Relaxed structures: YAsS4

Sheets with different numbers of (001) layers were taken from layered YAsS4, stacked as in the bulk. Indices refer to the conventional cell of the ordered crystal (P-1). Each sheet stands free in vacuum, and its atoms and in-plane lattice relaxed.

YAsS4 (P-1), relaxed in rev-vdW-DF2 (Quantum ESPRESSO):
{"group": "P-1", "cell": {"a": 6.601, "b": 6.665, "c": 6.757, "alpha": 84.42, "beta": 88.0, "gamma": 80.5}, "sites": [["As", "2i", 0.3093, 0.7655, 0.7902], ["S", "2i", 0.0718, 0.0424, 0.7362], ["S", "2i", 0.1128, 0.5293, 0.7648], ["S", "2i", 0.4022, 0.7741, 0.1032], ["S", "2i", 0.4157, 0.2616, 0.3952], ["Y", "2i", 0.2063, 0.1996, 0.07]]}

YAsS4 (P-1), relaxed in r2SCAN+D3(BJ) (VASP):
{"group": "P-1", "cell": {"a": 6.57, "b": 6.649, "c": 6.8, "alpha": 85.2, "beta": 87.99, "gamma": 81.25}, "sites": [["As", "2i", 0.3086, 0.7632, 0.7931], ["S", "2i", 0.0791, 0.0347, 0.7381], ["S", "2i", 0.1151, 0.5281, 0.7679], ["S", "2i", 0.3994, 0.7744, 0.0985], ["S", "2i", 0.4219, 0.2612, 0.39], ["Y", "2i", 0.2066, 0.2013, 0.0697]]}

A sheet of YAsS4 (P-1), 1 layer, relaxed in HSE06+D3 (VASP):
12
Lattice="6.5618 0.0359 0 -1.0462 6.5744 0 0 0 18.3066" pbc="T T F"
S 3.44 1.868 6.498
S -0.571 6.504 7.35
S 0.231 3.229 7.587
As 1.73 1.663 7.732
S 3.11 5.183 8.515
Y 4.986 1.386 8.688
Y 0.53 5.225 9.619
S 2.405 1.428 9.792
As 3.786 4.947 10.575
S 5.284 3.381 10.719
S 6.086 0.107 10.957
S 2.076 4.742 11.808

A sheet of YAsS4 (P-1), 1 layer, relaxed in rev-vdW-DF2 (Quantum ESPRESSO):
12
Lattice="6.5638 0.0111 0 -1.0712 6.5582 0 0 0 18.3066" pbc="T T F"
S 3.483 1.854 6.472
S -0.649 6.462 7.341
S 0.196 3.254 7.549
As 1.728 1.658 7.708
S 3.088 5.146 8.491
Y 4.989 1.371 8.701
Y 0.504 5.199 9.605
S 2.404 1.424 9.816
As 3.765 4.911 10.598
S 5.296 3.315 10.757
S 6.141 0.107 10.966
S 2.01 4.715 11.835

A sheet of YAsS4 (P-1), 1 layer, relaxed in r2SCAN+D3(BJ) (VASP):
12
Lattice="6.5355 0.06 0 -1.0177 6.565 0 0 0 18.3066" pbc="T T F"
S 3.438 1.873 6.488
S -0.552 6.5 7.34
S 0.223 3.248 7.559
As 1.723 1.675 7.721
S 3.132 5.172 8.51
Y 4.972 1.416 8.699
Y 0.546 5.209 9.607
S 2.386 1.453 9.796
As 3.794 4.95 10.586
S 5.295 3.377 10.748
S 6.069 0.125 10.967
S 2.08 4.752 11.818

A sheet of YAsS4 (P-1), 2 layers, relaxed in HSE06+D3 (VASP):
24
Lattice="6.5686 0.0268 0 -1.0563 6.5827 0 0 0 25.0089" pbc="T T F"
S 3.454 1.793 6.32
S -0.565 6.437 7.167
S 0.25 3.152 7.412
As 1.747 1.585 7.558
S 3.118 5.107 8.323
Y 5.004 1.303 8.501
Y 0.54 5.158 9.434
S 2.426 1.344 9.618
As 3.795 4.861 10.38
S 5.308 3.31 10.528
S 5.039 6.606 10.758
S 2.086 4.611 11.604
S 3.653 1.362 13.405
S -0.357 5.95 14.251
S 0.431 2.663 14.481
As 1.943 1.112 14.629
S 3.312 4.629 15.391
Y 5.199 0.814 15.575
Y 0.734 4.67 16.508
S 2.62 0.865 16.686
As 3.991 4.388 17.451
S 5.489 2.82 17.596
S 5.247 6.118 17.842
S 2.285 4.179 18.689

A sheet of YAsS4 (P-1), 2 layers, relaxed in rev-vdW-DF2 (Quantum ESPRESSO):
24
Lattice="6.5809 0.0009 0 -1.0842 6.5696 0 0 0 25.0089" pbc="T T F"
S 3.477 1.852 6.444
S -0.66 6.475 7.315
S 0.203 3.256 7.535
As 1.732 1.655 7.696
S 3.081 5.148 8.45
Y 4.996 1.369 8.658
Y 0.501 5.217 9.578
S 2.419 1.417 9.806
As 3.765 4.898 10.553
S 5.326 3.331 10.718
S 6.13 0.113 10.903
S 2.011 4.607 11.782
S 3.714 1.327 13.227
S -0.405 5.821 14.106
S 0.399 2.604 14.291
As 1.961 1.036 14.455
S 3.307 4.518 15.203
Y 5.225 0.717 15.431
Y 0.73 4.566 16.351
S 2.645 0.786 16.559
As 3.994 4.279 17.313
S 5.523 2.678 17.474
S 5.301 6.029 17.694
S 2.249 4.082 18.565

A sheet of YAsS4 (P-1), 2 layers, relaxed in r2SCAN+D3(BJ) (VASP):
24
Lattice="6.5493 0.0468 0 -1.0331 6.5686 0 0 0 25.0089" pbc="T T F"
S 3.433 1.848 6.434
S -0.567 6.482 7.286
S 0.228 3.225 7.515
As 1.726 1.649 7.677
S 3.121 5.142 8.444
Y 4.977 1.387 8.632
Y 0.54 5.198 9.554
S 2.397 1.421 9.752
As 3.79 4.907 10.515
S 5.315 3.361 10.685
S 6.059 0.103 10.879
S 2.08 4.634 11.739
S 3.66 1.346 13.27
S -0.32 5.877 14.13
S 0.425 2.62 14.324
As 1.949 1.073 14.494
S 3.343 4.559 15.256
Y 5.2 0.783 15.455
Y 0.763 4.593 16.377
S 2.619 0.838 16.565
As 4.014 4.331 17.332
S 5.512 2.755 17.494
S 5.274 6.067 17.723
S 2.307 4.132 18.575
